Relaxed structures: ZrTa3V8

One point defect at a time was put into ZrTa3V8: V vacancy (site 1 of 4); V vacancy (site 3 of 4). The perfect cell has 36 atoms. Its lattice was held, and the atoms relaxed.

ZrTa3V8 (P3m1), relaxed in r2SCAN:
{"group": "P3m1", "cell": {"a": 5.095, "c": 8.15}, "sites": [["Ta", "1a", 0, 0, 0.3805], ["Ta", "1b", "1/3", "2/3", 0.5003], ["Ta", "1b", "1/3", "2/3", 0.8697], ["V", "1c", "2/3", "1/3", 0.4382], ["V", "1c", "2/3", "1/3", 0.9366], ["V", "3d", 0.007, 0.5035, 0.1924], ["V", "3d", 0.3281, 0.164, 0.6824], ["Zr", "1a", 0, 0, 0.9999]]}

ZrTa3V8 (P3m1), relaxed in PBEsol:
{"group": "P3m1", "cell": {"a": 5.05, "c": 8.105}, "sites": [["Ta", "1a", 0, 0, 0.3798], ["Ta", "1c", "2/3", "1/3", 0.5004], ["Ta", "1c", "2/3", "1/3", 0.87], ["V", "1b", "1/3", "2/3", 0.4382], ["V", "1b", "1/3", "2/3", 0.9367], ["V", "3d", 0.1641, 0.3282, 0.6828], ["V", "3d", 0.5035, 0.0069, 0.1921], ["Zr", "1a", 0, 0, 0.9998]]}

A neutral V vacancy (site 1 of 4) in ZrTa3V8 (P3m1), 36-atom cell, relaxed in r2SCAN:
{"group": "P31m", "cell": {"a": 8.824, "c": 8.15}, "sites": [["Ta", "3c", 0, 0.3427, 0.6207], ["Ta", "3c", 0, 0.6564, 0.4992], ["Ta", "3c", 0, 0.6683, 0.1306], ["V", "1a", 0, 0, 0.0648], ["V", "2b", "1/3", "2/3", 0.0633], ["V", "2b", "1/3", "2/3", 0.5629], ["V", "3c", 0, 0.1612, 0.3411], ["V", "3c", 0, 0.8398, 0.7792], ["V", "6d", 0.1611, 0.6686, 0.8097], ["V", "6d", 0.1634, 0.4938, 0.3165], ["Zr", "3c", 0, 0.3286, 0.0007]]}

A neutral V vacancy (site 1 of 4) in ZrTa3V8 (P3m1), 36-atom cell, relaxed in PBEsol:
{"group": "P31m", "cell": {"a": 8.747, "c": 8.105}, "sites": [["Ta", "3c", 0, 0.3424, 0.3787], ["Ta", "3c", 0, 0.6569, 0.5009], ["Ta", "3c", 0, 0.6687, 0.87], ["V", "1a", 0, 0, 0.9355], ["V", "2b", "1/3", "2/3", 0.4374], ["V", "2b", "1/3", "2/3", 0.9368], ["V", "3c", 0, 0.1612, 0.6594], ["V", "3c", 0, 0.8394, 0.2191], ["V", "6d", 0.1615, 0.6688, 0.1903], ["V", "6d", 0.1634, 0.4939, 0.6839], ["Zr", "3c", 0, 0.3288, 0.9993]]}

A neutral V vacancy (site 3 of 4) in ZrTa3V8 (P3m1), 36-atom cell, relaxed in r2SCAN (doubtful: the result may have an error that comes from the set-up or the analysis):
35
Lattice="0 0 8.1496 0 8.8244 0 -7.6421 -4.4122 0" pbc="T T T"
Zr -5.077 0.018 0.005
Zr -0.007 8.8 0.005
V -7.569 -0.234 1.569
V -2.498 0.021 1.578
V -6.362 2.153 1.578
V -3.812 2.262 1.57
V -1.035 2.26 1.569
V -5.092 4.35 1.573
V -3.766 6.648 1.573
V -1.317 6.582 1.57
Ta -5.05 0.078 3.14
Ta -2.56 4.42 3.086
Ta -0.045 8.747 3.14
V -5.253 -2.85 3.342
V -2.527 1.495 3.558
V -0.011 5.853 3.558
Ta -2.57 -1.466 4.069
Ta -5.11 2.958 4.069
Ta -0.024 2.956 4.134
V -5.087 -1.482 5.544
V -6.355 5.147 5.544
V -3.839 5.158 5.543
V -3.858 0.726 5.587
V -1.279 0.7 5.573
V -6.34 0.757 5.573
V -2.569 2.965 5.556
V -1.305 5.154 5.556
V -0.011 7.39 5.587
Ta -0.026 2.957 7.017
Ta -2.562 -1.479 7.113
Ta -5.095 2.958 7.113
V -5.155 -2.907 7.714
V -2.516 1.496 7.652
V -0.006 5.843 7.652
Zr -2.55 4.413 8.147

A neutral V vacancy (site 3 of 4) in ZrTa3V8 (P3m1), 36-atom cell, relaxed in PBEsol (doubtful: the result may have an error that comes from the set-up or the analysis):
35
Lattice="0 0 8.1054 0 8.7471 0 -7.5752 -4.3735 0" pbc="T T T"
Zr -2.527 4.375 0.006
V -3.761 -2.151 1.554
V -7.484 -0.221 1.561
V -2.484 0.011 1.561
V -6.301 2.146 1.561
V -3.777 2.237 1.556
V -1.026 2.218 1.561
V -5.068 4.332 1.554
V -1.301 6.526 1.556
Ta -5.009 0.074 3.113
Ta -2.536 4.38 3.063
Ta -0.043 8.674 3.113
V -5.188 -2.836 3.361
V -2.502 1.481 3.538
V -0.009 5.8 3.538
Ta -2.546 -1.458 4.044
Ta -5.061 2.934 4.044
Ta -0.021 2.928 4.113
V -5.036 -1.469 5.52
V -1.265 0.691 5.543
V -6.282 0.75 5.543
V -2.547 2.941 5.532
V -6.296 5.096 5.52
V -3.8 5.11 5.524
V -1.296 5.109 5.532
V -3.821 0.72 5.553
V -0.009 7.322 5.553
Ta -0.023 2.929 6.987
Ta -2.54 -1.464 7.073
Ta -5.053 2.931 7.073
V -2.494 1.48 7.61
V -0.004 5.794 7.61
V -5.137 -2.866 7.685
Zr -5.03 0.027 8.103
Zr -0.013 8.716 8.103
